Relaxed structures: Zr2FeNi9

One point defect at a time was put into Zr2FeNi9: Fe vacancy; Ni vacancy (site 1 of 4); Zr-on-Ni antisite (site 4 of 4). The perfect cell has 48 atoms. Its lattice was held, and the atoms relaxed.

A neutral Fe vacancy in Zr2FeNi9 (P4/mmm), 48-atom cell, spin-polarized, relaxed in r2SCAN:
{"group": "I4/mmm", "cell": {"a": 7.339, "c": 21.706}, "sites": [["Fe", "2b", 0, 0, 0.5], ["Fe", "4c", 0, 0.5, 0], ["Ni", "8h", 0.2479, 0.2479, 0.5], ["Ni", "16m", 0.25, 0.25, 0.3361], ["Ni", "16n", 0, 0.2441, 0.0734], ["Ni", "16n", 0, 0.248, 0.424], ["Ni", "16n", 0, 0.2526, 0.2499], ["Zr", "4e", 0, 0, 0.1632], ["Zr", "4e", 0, 0, 0.3356], ["Zr", "8g", 0, 0.5, 0.16]]}

A neutral Fe vacancy in Zr2FeNi9 (P4/mmm), 48-atom cell, spin-polarized, relaxed in PBEsol:
{"group": "I4/mmm", "cell": {"a": 7.302, "c": 21.551}, "sites": [["Fe", "2b", 0, 0, 0.5], ["Fe", "4c", 0, 0.5, 0], ["Ni", "8h", 0.2456, 0.2456, 0.5], ["Ni", "16m", 0.2499, 0.2499, 0.1638], ["Ni", "16n", 0, 0.2447, 0.0734], ["Ni", "16n", 0, 0.2482, 0.4236], ["Ni", "16n", 0, 0.2523, 0.2498], ["Zr", "4e", 0, 0, 0.1627], ["Zr", "4e", 0, 0, 0.3359], ["Zr", "8g", 0, 0.5, 0.1598]]}

A neutral Ni vacancy (site 1 of 4) in Zr2FeNi9 (P4/mmm), 48-atom cell, spin-polarized, relaxed in r2SCAN:
{"group": "I4/mmm", "cell": {"a": 7.339, "c": 21.706}, "sites": [["Fe", "8h", 0.2494, 0.2494, 0], ["Ni", "2b", 0, 0, 0.5], ["Ni", "4c", 0, 0.5, 0], ["Ni", "4e", 0, 0, 0.1625], ["Ni", "4e", 0, 0, 0.336], ["Ni", "8g", 0, 0.5, 0.164], ["Ni", "16n", 0, 0.2473, 0.0748], ["Ni", "16n", 0, 0.2498, 0.2501], ["Ni", "16n", 0, 0.2498, 0.4241], ["Zr", "16m", 0.2495, 0.2495, 0.1623]]}

A neutral Ni vacancy (site 1 of 4) in Zr2FeNi9 (P4/mmm), 48-atom cell, spin-polarized, relaxed in PBEsol:
{"group": "I4/mmm", "cell": {"a": 7.302, "c": 21.551}, "sites": [["Fe", "8h", 0.249, 0.249, 0.5], ["Ni", "2b", 0, 0, 0.5], ["Ni", "4c", 0, 0.5, 0], ["Ni", "4e", 0, 0, 0.1625], ["Ni", "4e", 0, 0, 0.336], ["Ni", "8g", 0, 0.5, 0.1636], ["Ni", "16n", 0, 0.2458, 0.0742], ["Ni", "16n", 0, 0.2499, 0.25], ["Ni", "16n", 0, 0.2501, 0.4239], ["Zr", "16m", 0.2493, 0.2493, 0.1621]]}

A neutral Zr-on-Ni antisite (site 4 of 4) in Zr2FeNi9 (P4/mmm), 48-atom cell, spin-polarized, relaxed in r2SCAN:
48
Lattice="0 7.3387 0 -7.3387 0 0 3.6694 3.6694 10.8532" pbc="T T T"
Zr 0 1.835 1.519
Ni -3.669 1.835 1.682
Ni -5.493 3.752 1.659
Ni -1.846 3.752 1.659
Ni -3.669 5.504 1.66
Ni 0 5.504 1.676
Ni -5.493 7.256 1.659
Ni -1.846 7.256 1.659
Zr -3.669 3.634 3.534
Zr -3.669 7.375 3.534
Ni -5.539 1.835 3.643
Ni -1.799 1.835 3.643
Zr 0 3.773 3.648
Ni -5.459 5.504 3.597
Ni -1.88 5.504 3.597
Zr 0 7.235 3.648
Ni 0 1.835 5.422
Ni -3.669 5.504 5.43
Ni -5.484 3.673 5.455
Ni -1.855 3.673 5.455
Ni 0 5.504 5.487
Ni -5.484 7.335 5.455
Ni -1.855 7.335 5.455
Ni -3.669 9.173 5.459
Zr 0 3.637 7.317
Zr -3.669 3.702 7.33
Ni -1.83 5.504 7.301
Ni 1.83 5.504 7.301
Zr -3.669 7.306 7.33
Zr 0 7.371 7.317
Ni -1.85 9.173 7.285
Ni 1.85 9.173 7.285
Ni 0 5.504 9.09
Ni -3.669 9.173 9.108
Ni -1.82 3.665 9.177
Ni 1.82 3.665 9.177
Ni -1.82 7.344 9.177
Ni 1.82 7.344 9.177
Ni 0 9.173 9.191
Ni -3.669 5.504 9.273
Fe 0 3.677 10.847
Ni -1.714 5.504 10.779
Ni 1.714 5.504 10.779
Fe 0 7.331 10.847
Fe -3.669 7.488 10.758
Ni -1.817 9.173 10.827
Ni 1.817 9.173 10.827
Fe -3.669 10.859 10.758

A neutral Zr-on-Ni antisite (site 4 of 4) in Zr2FeNi9 (P4/mmm), 48-atom cell, spin-polarized, relaxed in PBEsol:
48
Lattice="0 7.302 0 -7.302 0 0 3.651 3.651 10.7754" pbc="T T T"
Zr 0 1.825 1.473
Ni -5.46 3.726 1.646
Ni -1.842 3.726 1.646
Ni -3.651 5.476 1.643
Ni -5.46 7.227 1.646
Ni -1.842 7.227 1.646
Ni -3.651 1.825 1.683
Ni 0 5.476 1.665
Zr -3.651 3.621 3.512
Zr -3.651 7.332 3.512
Ni -5.508 1.825 3.609
Ni -1.794 1.825 3.609
Zr 0 3.744 3.609
Ni -5.439 5.476 3.569
Ni -1.863 5.476 3.569
Zr 0 7.209 3.609
Ni 0 1.825 5.381
Ni -5.459 3.654 5.414
Ni -1.843 3.654 5.414
Ni -3.651 5.476 5.394
Ni 0 5.476 5.44
Ni -5.459 7.298 5.414
Ni -1.843 7.298 5.414
Ni -3.651 9.127 5.419
Ni -1.821 5.476 7.25
Ni 1.821 5.476 7.25
Ni -1.84 9.127 7.233
Ni 1.84 9.127 7.233
Zr 0 3.619 7.268
Zr -3.651 3.682 7.283
Zr -3.651 7.271 7.283
Zr 0 7.334 7.268
Ni 0 5.476 9.02
Ni -3.651 9.127 9.045
Ni -1.816 3.645 9.112
Ni 1.817 3.645 9.112
Ni -1.816 7.308 9.112
Ni 1.817 7.308 9.112
Ni 0 9.127 9.127
Ni -3.651 5.476 9.206
Ni -1.685 5.476 10.71
Ni 1.685 5.476 10.71
Fe -3.651 7.437 10.702
Fe -3.651 10.818 10.702
Fe 0 3.658 10.767
Fe 0 7.295 10.767
Ni -1.817 9.127 10.752
Ni 1.817 9.127 10.752
